Relaxed structures: La2O3

A uniaxial stress strained La2O3 along [11-20]. Positive strain is tensile. The atoms and the rest of the lattice relaxed, so that the only stress is the imposed one.

La2O3 (P-3m1), +3% uniaxial strain along [11-20], relaxed in PBEsol (VASP):
{"group": "C2/m", "cell": {"a": 6.653, "b": 4.022, "c": 5.996, "beta": 91.19}, "sites": [["La", "4i", 0.174, 0.5, 0.7545], ["O", "2a", 0, 0, 0], ["O", "4i", 0.1689, 0.5, 0.3528]]}

La2O3 (P-3m1), +3% uniaxial strain along [11-20], other dimensions held, relaxed in PBEsol (VASP):
{"group": "C2/m", "cell": {"a": 6.763, "b": 4.022, "c": 6.036, "beta": 90.0}, "sites": [["La", "4i", 0.1703, 0.5, 0.7532], ["O", "2a", 0, 0, 0], ["O", "4i", 0.1679, 0.5, 0.3533]]}
